Relaxed structures: NbMoCN

Hydrostatic pressure was applied to NbMoCN. The atoms and the lattice relaxed at each pressure.

NbMoCN (R3m), relaxed in optB86b-vdW (VASP):
{"group": "R3m", "cell": {"a": 3.137, "c": 15.297}, "sites": [["C", "3a", 0, 0, 0.0039], ["Mo", "3a", 0, 0, 0.7376], ["N", "3a", 0, 0, 0.5034], ["Nb", "3a", 0, 0, 0.2551]]}

NbMoCN (R3m), relaxed in rMS-RPBEl (VASP):
{"group": "R3m", "cell": {"a": 3.128, "c": 15.314}, "sites": [["C", "3a", 0, 0, 0.0024], ["Mo", "3a", 0, 0, 0.7369], ["N", "3a", 0, 0, 0.5052], ["Nb", "3a", 0, 0, 0.2555]]}

NbMoCN (R3m), relaxed in TPSS (VASP):
{"group": "R3m", "cell": {"a": 3.149, "c": 15.324}, "sites": [["C", "3a", 0, 0, 0.9964], ["Mo", "3a", 0, 0, 0.2621], ["N", "3a", 0, 0, 0.4969], ["Nb", "3a", 0, 0, 0.7445]]}

NbMoCN (R3m), relaxed in LDA (SIESTA):
{"group": "R3m", "cell": {"a": 3.105, "c": 15.094}, "sites": [["C", "3a", 0, 0, 0.9971], ["Mo", "3a", 0, 0, 0.2616], ["N", "3a", 0, 0, 0.496], ["Nb", "3a", 0, 0, 0.7453]]}

NbMoCN (R3m), at 2.5 GPa, relaxed in r2SCAN (our DFT code):
{"group": "R3m", "cell": {"a": 3.123, "c": 15.239}, "sites": [["C", "3a", 0, 0, 0.9972], ["Mo", "3a", 0, 0, 0.263], ["N", "3a", 0, 0, 0.495], ["Nb", "3a", 0, 0, 0.7449]]}

NbMoCN (R3m), at 2.5 GPa, relaxed in PBEsol (our DFT code):
{"group": "R3m", "cell": {"a": 3.103, "c": 15.113}, "sites": [["C", "3a", 0, 0, 0.9972], ["Mo", "3a", 0, 0, 0.262], ["N", "3a", 0, 0, 0.4956], ["Nb", "3a", 0, 0, 0.7452]]}

NbMoCN (R3m), at 2.5 GPa, relaxed in optB86b-vdW (VASP):
{"group": "R3m", "cell": {"a": 3.13, "c": 15.242}, "sites": [["C", "3a", 0, 0, 0.9961], ["Mo", "3a", 0, 0, 0.2622], ["N", "3a", 0, 0, 0.4969], ["Nb", "3a", 0, 0, 0.7449]]}

NbMoCN (R3m), at 2.5 GPa, relaxed in rMS-RPBEl (VASP):
{"group": "R3m", "cell": {"a": 3.12, "c": 15.256}, "sites": [["C", "3a", 0, 0, 0.0024], ["Mo", "3a", 0, 0, 0.7371], ["N", "3a", 0, 0, 0.505], ["Nb", "3a", 0, 0, 0.2555]]}

NbMoCN (R3m), at 2.5 GPa, relaxed in TPSS (VASP):
{"group": "R3m", "cell": {"a": 3.141, "c": 15.27}, "sites": [["C", "3a", 0, 0, 0.0036], ["Mo", "3a", 0, 0, 0.7381], ["N", "3a", 0, 0, 0.5028], ["Nb", "3a", 0, 0, 0.2554]]}

NbMoCN (R3m), at 2.5 GPa, relaxed in HSE06 (our DFT code):
{"group": "R3m", "cell": {"a": 3.101, "c": 15.13}, "sites": [["C", "3a", 0, 0, 0.0023], ["Mo", "3a", 0, 0, 0.7373], ["N", "3a", 0, 0, 0.505], ["Nb", "3a", 0, 0, 0.2554]]}

NbMoCN (R3m), at 2.5 GPa, relaxed in LDA (SIESTA):
{"group": "R3m", "cell": {"a": 3.098, "c": 15.043}, "sites": [["C", "3a", 0, 0, 0.0028], ["Mo", "3a", 0, 0, 0.7387], ["N", "3a", 0, 0, 0.5038], ["Nb", "3a", 0, 0, 0.2547]]}

NbMoCN (R3m), at 5 GPa, relaxed in r2SCAN (our DFT code):
{"group": "R3m", "cell": {"a": 3.116, "c": 15.184}, "sites": [["C", "3a", 0, 0, 0.9972], ["Mo", "3a", 0, 0, 0.2628], ["N", "3a", 0, 0, 0.4952], ["Nb", "3a", 0, 0, 0.7449]]}

NbMoCN (R3m), at 5 GPa, relaxed in PBEsol (our DFT code):
{"group": "R3m", "cell": {"a": 3.096, "c": 15.061}, "sites": [["C", "3a", 0, 0, 0.0028], ["Mo", "3a", 0, 0, 0.7382], ["N", "3a", 0, 0, 0.5042], ["Nb", "3a", 0, 0, 0.2548]]}

NbMoCN (R3m), at 5 GPa, relaxed in optB86b-vdW (VASP):
{"group": "R3m", "cell": {"a": 3.122, "c": 15.188}, "sites": [["C", "3a", 0, 0, 0.9961], ["Mo", "3a", 0, 0, 0.2619], ["N", "3a", 0, 0, 0.4971], ["Nb", "3a", 0, 0, 0.7449]]}

NbMoCN (R3m), at 5 GPa, relaxed in rMS-RPBEl (VASP):
{"group": "R3m", "cell": {"a": 3.113, "c": 15.2}, "sites": [["C", "3a", 0, 0, 0.9976], ["Mo", "3a", 0, 0, 0.2626], ["N", "3a", 0, 0, 0.4953], ["Nb", "3a", 0, 0, 0.7445]]}

NbMoCN (R3m), at 5 GPa, relaxed in TPSS (VASP):
{"group": "R3m", "cell": {"a": 3.133, "c": 15.218}, "sites": [["C", "3a", 0, 0, 0.0036], ["Mo", "3a", 0, 0, 0.7383], ["N", "3a", 0, 0, 0.5026], ["Nb", "3a", 0, 0, 0.2554]]}

NbMoCN (R3m), at 5 GPa, relaxed in HSE06 (our DFT code):
{"group": "R3m", "cell": {"a": 3.094, "c": 15.079}, "sites": [["C", "3a", 0, 0, 0.0023], ["Mo", "3a", 0, 0, 0.7376], ["N", "3a", 0, 0, 0.5048], ["Nb", "3a", 0, 0, 0.2553]]}

NbMoCN (R3m), at 5 GPa, relaxed in LDA (SIESTA):
{"group": "R3m", "cell": {"a": 3.09, "c": 14.997}, "sites": [["C", "3a", 0, 0, 0.9972], ["Mo", "3a", 0, 0, 0.261], ["N", "3a", 0, 0, 0.4964], ["Nb", "3a", 0, 0, 0.7453]]}

NbMoCN (R3m), at 10 GPa, relaxed in r2SCAN (our DFT code):
{"group": "R3m", "cell": {"a": 3.102, "c": 15.087}, "sites": [["C", "3a", 0, 0, 0.0028], ["Mo", "3a", 0, 0, 0.7377], ["N", "3a", 0, 0, 0.5044], ["Nb", "3a", 0, 0, 0.2551]]}

NbMoCN (R3m), at 10 GPa, relaxed in PBEsol (our DFT code):
{"group": "R3m", "cell": {"a": 3.082, "c": 14.963}, "sites": [["C", "3a", 0, 0, 0.0027], ["Mo", "3a", 0, 0, 0.7388], ["N", "3a", 0, 0, 0.5037], ["Nb", "3a", 0, 0, 0.2547]]}

NbMoCN (R3m), at 10 GPa, relaxed in optB86b-vdW (VASP):
{"group": "R3m", "cell": {"a": 3.109, "c": 15.088}, "sites": [["C", "3a", 0, 0, 0.9962], ["Mo", "3a", 0, 0, 0.2614], ["N", "3a", 0, 0, 0.4975], ["Nb", "3a", 0, 0, 0.7449]]}

NbMoCN (R3m), at 10 GPa, relaxed in rMS-RPBEl (VASP):
{"group": "R3m", "cell": {"a": 3.099, "c": 15.098}, "sites": [["C", "3a", 0, 0, 0.0023], ["Mo", "3a", 0, 0, 0.7379], ["N", "3a", 0, 0, 0.5043], ["Nb", "3a", 0, 0, 0.2555]]}

NbMoCN (R3m), at 10 GPa, relaxed in TPSS (VASP):
{"group": "R3m", "cell": {"a": 3.119, "c": 15.12}, "sites": [["C", "3a", 0, 0, 0.9964], ["Mo", "3a", 0, 0, 0.2612], ["N", "3a", 0, 0, 0.4977], ["Nb", "3a", 0, 0, 0.7446]]}

NbMoCN (R3m), at 10 GPa, relaxed in HSE06 (our DFT code):
{"group": "R3m", "cell": {"a": 3.082, "c": 14.984}, "sites": [["C", "3a", 0, 0, 0.0023], ["Mo", "3a", 0, 0, 0.738], ["N", "3a", 0, 0, 0.5044], ["Nb", "3a", 0, 0, 0.2553]]}

NbMoCN (R3m), at 10 GPa, relaxed in LDA (SIESTA):
{"group": "R3m", "cell": {"a": 3.076, "c": 14.906}, "sites": [["C", "3a", 0, 0, 0.0027], ["Mo", "3a", 0, 0, 0.7397], ["N", "3a", 0, 0, 0.5031], ["Nb", "3a", 0, 0, 0.2545]]}
